Relaxed structures: AgCrTiS4

In AgCrTiS4, one Ag atom in 4 (site 1 of 2) was replaced by Mg or Cd. All runs used one cell of 28 atoms, in which the atoms and the lattice relaxed.

AgCrTiS4 (P2/m), spin-polarized, relaxed in PBEsol:
{"group": "P2/m", "cell": {"a": 5.858, "b": 3.423, "c": 12.357, "beta": 91.06}, "sites": [["Ag", "1a", 0, 0, 0], ["Ag", "1h", 0.5, 0.5, 0.5], ["Cr", "2m", 0.0185, 0, 0.7473], ["S", "2m", 0.329, 0, 0.3542], ["S", "2m", 0.339, 0, 0.8692], ["S", "2n", 0.1527, 0.5, 0.6317], ["S", "2n", 0.1575, 0.5, 0.1499], ["Ti", "2n", 0.4665, 0.5, 0.7509]]}

AgCrTiS4 (P2/m), spin-polarized, relaxed in HSE03:
{"group": "P2/m", "cell": {"a": 5.981, "b": 3.478, "c": 12.994, "beta": 90.18}, "sites": [["Ag", "1a", 0, 0, 0], ["Ag", "1h", 0.5, 0.5, 0.5], ["Cr", "2m", 0.0196, 0, 0.252], ["S", "2m", 0.3193, 0, 0.6486], ["S", "2m", 0.3451, 0, 0.14], ["S", "2n", 0.1519, 0.5, 0.8503], ["S", "2n", 0.1802, 0.5, 0.3567], ["Ti", "2n", 0.496, 0.5, 0.2472]]}

AgCrTiS4 (P2/m), spin-polarized, relaxed in HSE06:
{"group": "P2/m", "cell": {"a": 5.978, "b": 3.476, "c": 13.001, "beta": 90.13}, "sites": [["Ag", "1a", 0, 0, 0], ["Ag", "1h", 0.5, 0.5, 0.5], ["Cr", "2m", 0.02, 0, 0.2519], ["S", "2m", 0.319, 0, 0.6487], ["S", "2m", 0.3458, 0, 0.1402], ["S", "2n", 0.1513, 0.5, 0.8502], ["S", "2n", 0.1806, 0.5, 0.3566], ["Ti", "2n", 0.4966, 0.5, 0.2473]]}

Mg substituting for Ag (site 1 of 2) in AgCrTiS4 (P2/m), 1 in 4, spin-polarized, relaxed in PBEsol:
{"group": "C2/m", "cell": {"a": 11.71, "b": 6.824, "c": 13.491, "beta": 114.46}, "sites": [["Ag", "2b", 0, 0.5, 0], ["Ag", "4h", 0, 0.2536, 0.5], ["Cr", "4i", 0.1364, 0.5, 0.2492], ["Cr", "4i", 0.1384, 0, 0.2541], ["Mg", "2a", 0, 0, 0], ["S", "4i", 0.0129, 0.5, 0.352], ["S", "4i", 0.0141, 0, 0.3553], ["S", "4i", 0.2335, 0, 0.1286], ["S", "4i", 0.236, 0.5, 0.1282], ["S", "8j", 0.0043, 0.2446, 0.8546], ["S", "8j", 0.2401, 0.2476, 0.6325], ["Ti", "8j", 0.1403, 0.2478, 0.7511]]}

Cd substituting for Ag (site 1 of 2) in AgCrTiS4 (P2/m), 1 in 4, spin-polarized, relaxed in PBEsol:
{"group": "C2/m", "cell": {"a": 11.723, "b": 6.831, "c": 13.632, "beta": 114.31}, "sites": [["Ag", "2b", 0, 0.5, 0], ["Ag", "4h", 0, 0.2556, 0.5], ["Cd", "2a", 0, 0, 0], ["Cr", "4i", 0.1383, 0.5, 0.2528], ["Cr", "4i", 0.1384, 0, 0.2569], ["S", "4i", 0.0133, 0.5, 0.3532], ["S", "4i", 0.0144, 0, 0.3573], ["S", "4i", 0.236, 0.5, 0.1316], ["S", "4i", 0.237, 0, 0.1343], ["S", "8j", 0.0026, 0.2485, 0.8491], ["S", "8j", 0.2395, 0.2483, 0.6305], ["Ti", "8j", 0.1399, 0.2466, 0.7479]]}
